Crystal record: Nb3Mn8Si (P3m1)

The starting structure is Materials Project mp-1221787.

VASP relaxed the atoms and the lattice in PBE, with PBE PAW potentials (Si, Mn_pv, Nb_pv), a 520 eV cutoff, Gaussian smearing of 0.1 eV and 7×7×4 k-points along the computed cell's own vectors. The spins are collinear and spin–orbit coupling is left out, so no moment has an orbital part. An atom's moment is the part within a sphere round it, so the atoms' moments needn't add up to the cell's. In a test, such moments on V to Ni lay typically 0.2 to 0.4 μB from measured ordered moments. In a test, a search of spin orders like the one below ended with antiparallel spins for three in four known antiferromagnets, and with parallel ones for seven in eight ferromagnets.

Computing times, on virtual CPUs of a shared Intel Xeon server
Method | k-points | Work | Runs | Total CPU time
PBE (VASP) | 7×7×4 | 1 cell of 12 atoms, relaxed | 7 | 21 h
A total includes any relaxation, mostly from another method's geometry, and further runs for band edges, spin states, other properties or references, whose cells and meshes can differ.

The PBE formation energy is against the pure elements, each relaxed by the same method, and has no fitted corrections. In a test on known compounds, such values lay typically 0.05 eV per atom from measured enthalpies, and over 0.18 in one case of ten. It doesn't show whether the crystal is stable against other compounds.

The crystal is trigonal (P3m1). Its 12-atom cell in POSCAR format:
Nb3Mn8Si
1.0
4.7574 0 0
-2.3787 4.12 0
0 0 7.8211
Si Mn Nb
1 8 3
Direct
0 0 0.5583
0.3333 0.6667 0.5031
0.3333 0.6667 0.0116
0.5043 0.0085 0.7471
0.5043 0.4957 0.7471
0.9915 0.4957 0.7471
0.1596 0.3191 0.2529
0.1596 0.8404 0.2529
0.6809 0.8404 0.2529
0.6667 0.3333 0.4438
0.6667 0.3333 0.0655
0 0 0.9176

Spin moments in μB, in the same order of atoms:
PBE: −0.01 0.56 0.98 0.17 0.17 0.17 −0.07 −0.07 −0.07 −0.05 −0.04 −0.04

Property | Method and value
Net spin moment of the 12-atom cell | PBE gives 1.70 μB
Formation energy | PBE gives −0.147 eV/atom
Volume | PBE gives 12.77 Å³ per atom

In PBE the state given has parallel spins, and no gap or one of under 0.1 eV. Its spins started with sizes of 4 μB on Mn. The crystal was first relaxed from a start with parallel spins, and two other patterns of signs were then tried at that geometry. The first state is the one given. The nearest other had antiparallel spins that cancel, and lay within 1 meV per atom of Mn of it, above or below. So small a difference leaves the true order open. The relaxation kept the symmetry of the atoms and their starting spins. Any distortions of under 0.02 Å were then averaged out.